Relaxed structures: Ir4Rh

Films of Ir4Rh with (10-11) faces were cut to different thicknesses. Each has the bulk's composition, and bare surfaces. Indices refer to the conventional cell of the ordered crystal (R-3m). On the cubic axes of the simpler crystal in which Rh and Ir aren't told apart, (10-11) is of the type {733}. The in-plane lattice was held at the bulk's, and all atoms relaxed.

Ir4Rh (R-3m), relaxed in r2SCAN:
{"group": "R-3m", "cell": {"a": 2.712, "c": 33.21}, "sites": [["Ir", "6c", 0, 0, 0.2002], ["Ir", "6c", 0, 0, 0.3999], ["Rh", "3a", 0, 0, 0]]}

Ir4Rh (R-3m), relaxed in PBEsol:
{"group": "R-3m", "cell": {"a": 2.702, "c": 33.076}, "sites": [["Ir", "6c", 0, 0, 0.2002], ["Ir", "6c", 0, 0, 0.3999], ["Rh", "3a", 0, 0, 0]]}

The (10-11) surface of Ir4Rh (R-3m), 4.7 Å film, relaxed in r2SCAN:
10
Lattice="2.7124 0 0 -1.3562 11.0976 0 0 0 17.2008" pbc="T T F"
Ir 1.356 9.047 6.52
Ir 1.356 6.667 7.34
Rh 0 11.054 7.447
Ir 0 4.464 7.631
Ir 0 1.984 8.441
Ir 0 8.616 8.76
Ir 0 6.136 9.57
Rh 1.356 10.644 9.754
Ir 1.356 3.933 9.861
Ir 1.356 1.553 10.681

The (10-11) surface of Ir4Rh (R-3m), 4.7 Å film, relaxed in PBEsol:
10
Lattice="2.7019 0 0 -1.3509 11.0528 0 0 0 17.2008" pbc="T T F"
Ir 1.351 9.01 6.528
Ir 1.351 6.638 7.359
Rh 0 11.004 7.46
Ir 0 4.436 7.62
Ir 0 1.98 8.432
Ir 0 8.578 8.768
Ir 0 6.121 9.581
Rh 1.351 10.606 9.741
Ir 1.351 3.919 9.842
Ir 1.351 1.547 10.673

The (10-11) surface of Ir4Rh (R-3m), 7.0 Å film, relaxed in r2SCAN:
15
Lattice="2.7124 0 0 -1.3562 11.0976 0 0 0 19.5351" pbc="T T F"
Ir 1.356 8.856 6.691
Ir 0 4.376 7.189
Rh 0 10.96 7.487
Ir 1.356 6.486 7.786
Ir 0 1.988 8.32
Ir 0 8.627 8.89
Ir 1.356 4.104 9.384
Rh 1.356 10.766 9.768
Ir 0 6.33 10.152
Ir 1.356 1.807 10.645
Ir 1.356 8.447 11.215
Ir 0 3.949 11.75
Rh 0 10.572 12.048
Ir 1.356 6.059 12.346
Ir 0 1.579 12.844

The (10-11) surface of Ir4Rh (R-3m), 7.0 Å film, relaxed in PBEsol:
15
Lattice="2.7019 0 0 -1.3509 11.0528 0 0 0 19.5351" pbc="T T F"
Ir 1.351 8.815 6.699
Ir 0 4.355 7.177
Rh 0 10.908 7.497
Ir 1.351 6.459 7.809
Ir 0 1.982 8.321
Ir 0 8.591 8.9
Ir 1.351 4.095 9.373
Rh 1.351 10.723 9.768
Ir 0 6.297 10.162
Ir 1.351 1.802 10.635
Ir 1.351 8.411 11.214
Ir 0 3.933 11.726
Rh 0 10.537 12.038
Ir 1.351 6.037 12.358
Ir 0 1.578 12.836

The (10-11) surface of Ir4Rh (R-3m), 9.3 Å film, relaxed in r2SCAN:
20
Lattice="2.7124 0 0 -1.3562 11.0976 0 0 0 21.8694" pbc="T T F"
Ir 1.356 8.849 6.671
Ir 0 4.383 7.12
Rh 0 10.946 7.494
Ir 1.356 6.479 7.816
Ir 0 2.005 8.281
Ir 0 8.608 8.885
Ir 1.356 4.125 9.339
Rh 1.356 10.787 9.802
Ir 0 6.314 10.239
Ir 1.356 1.817 10.677
Ir 1.356 8.451 11.192
Ir 0 3.954 11.63
Rh 0 10.579 12.068
Ir 1.356 6.143 12.53
Ir 0 1.66 12.984
Ir 0 8.264 13.589
Ir 1.356 3.789 14.054
Rh 1.356 10.42 14.376
Ir 0 5.885 14.749
Ir 1.356 1.419 15.198

The (10-11) surface of Ir4Rh (R-3m), 9.3 Å film, relaxed in PBEsol:
20
Lattice="2.7019 0 0 -1.3509 11.0528 0 0 0 21.8694" pbc="T T F"
Ir 1.351 8.815 6.684
Ir 0 4.362 7.13
Rh 0 10.898 7.509
Ir 1.351 6.456 7.832
Ir 0 1.995 8.296
Ir 0 8.577 8.896
Ir 1.351 4.11 9.345
Rh 1.351 10.741 9.803
Ir 0 6.288 10.237
Ir 1.351 1.809 10.674
Ir 1.351 8.418 11.196
Ir 0 3.939 11.633
Rh 0 10.539 12.067
Ir 1.351 6.118 12.524
Ir 0 1.65 12.973
Ir 0 8.232 13.573
Ir 1.351 3.771 14.037
Rh 1.351 10.382 14.36
Ir 0 5.865 14.74
Ir 1.351 1.413 15.185
